Relaxed structures: AlSb

In AlSb, a fraction x of the Sb atoms was replaced by P. Every composition used one cell of 8 atoms with 4 of these sites, and the atoms and the lattice relaxed.

Al4SbP3 (P-43m), relaxed in PBE (CP2K):
{"group": "P-43m", "cell": {"a": 5.691}, "sites": [["Al", "4e", 0.237, 0.237, 0.237], ["P", "3d", 0, 0, 0.5], ["Sb", "1b", 0.5, 0.5, 0.5]]}
